Relaxed structures: Mg2CdO3

In Mg2CdO3, one O atom in 12 (next to 3 Cd and 3 Mg) was replaced by N or P. All runs used one cell of 24 atoms, in which the atoms and the lattice relaxed.

N substituting for O (next to 3 Cd and 3 Mg) in Mg2CdO3 (P-3m1), 1 in 12, spin-polarized, relaxed in PBE (VASP):
{"group": "P3m1", "cell": {"a": 6.234, "c": 7.852}, "sites": [["Cd", "1b", "1/3", "2/3", 0.9991], ["Cd", "3d", 0.331, 0.1655, 0.9995], ["Mg", "1a", 0, 0, 0.6571], ["Mg", "1c", "2/3", "1/3", 0.3445], ["Mg", "3d", 0.0008, 0.5004, 0.6569], ["Mg", "3d", 0.1681, 0.3362, 0.3482], ["N", "1a", 0, 0, 0.183], ["O", "1b", "1/3", "2/3", 0.4988], ["O", "1c", "2/3", "1/3", 0.8087], ["O", "3d", 0.0004, 0.5002, 0.1974], ["O", "3d", 0.1682, 0.3363, 0.8], ["O", "3d", 0.3347, 0.1673, 0.501]]}

P substituting for O (next to 3 Cd and 3 Mg) in Mg2CdO3 (P-3m1), 1 in 12, spin-polarized, relaxed in PBE (VASP):
{"group": "P3m1", "cell": {"a": 6.32, "c": 8.093}, "sites": [["Cd", "1b", "1/3", "2/3", 0.0094], ["Cd", "3d", 0.3457, 0.1728, 0.9815], ["Mg", "1a", 0, 0, 0.6563], ["Mg", "1c", "2/3", "1/3", 0.3403], ["Mg", "3d", 0.0021, 0.5011, 0.6572], ["Mg", "3d", 0.1769, 0.3538, 0.3619], ["O", "1b", "1/3", "2/3", 0.5033], ["O", "1c", "2/3", "1/3", 0.802], ["O", "3d", 0.0034, 0.5017, 0.2041], ["O", "3d", 0.1708, 0.3417, 0.7949], ["O", "3d", 0.3362, 0.1681, 0.5064], ["P", "1a", 0, 0, 0.1708]]}
